Computed properties of Ni4AgAuSn2 (P4/mmm)

This crystal was built from Ni4AgCuSn2 (P4/mmm; itself made from Ni2CuSn by substitution) by replacing Cu by Au.

The geometry is from PBE (VASP, 500 eV cutoff) under symmetry constraints. Values from the machine-learned potential PET-OMat-S and PBEsol (Quantum ESPRESSO) follow a separate relaxation.

Computing times, on virtual CPUs of a shared server
Method | k-points | One run
PBE (VASP) | 9×9×6 | not given
PBEsol (Quantum ESPRESSO) | 9×9×6 | 2.9 min on 8 CPUs
LAK (VASP) | 9×9×6 | not given
PET-OMat-S | n/a | under 1 s on 1 CPU
One run is the wall time to compute the 8-atom cell from scratch, at fixed geometry with those k-points, plus any analysis of its bands, orbitals and charges, which differs between methods.

The density of states is a broadened average over interpolated bands, and can be 20% or more from the value at the Fermi level itself. The properties listed below are for a state with no moment on Ni.

The crystal is tetragonal (P4/mmm). Its primitive cell in JSON:
{"lattice_angstrom": [[0.0, 0.0, 4.3739], [-4.3739, 0.0, 0.0], [0.0, -6.2224, 0.0]], "species": ["Ni", "Ni", "Ni", "Ni", "Au", "Ag", "Sn", "Sn"], "fractional": [[0.0, 0.5, 0.2488], [0.0, 0.5, 0.7512], [0.5, 0.0, 0.7512], [0.5, 0.0, 0.2488], [0.0, 0.0, 0.0], [0.5, 0.5, 0.5], [0.0, 0.0, 0.5], [0.5, 0.5, 0.0]]}

At 0 K, local-orbital LDA in the program SIESTA finds no imaginary vibration at the zone centre.

Property | PBE | PET-OMat-S | PBEsol
Formation energy (eV/atom) | −0.086 | −0.086 | n/a
Volume per atom (Å³) | 14.88 | 14.77 | 14.13
Bulk modulus (GPa) | n/a | 138 | n/a
Density of states at E_F (states/eV per atom) | 0.56 | n/a | 0.52
Highest phonon at Γ (cm⁻¹) | n/a | 208 | n/a

It has no band gap in PBE, and the states at the Fermi level are mainly Ni d.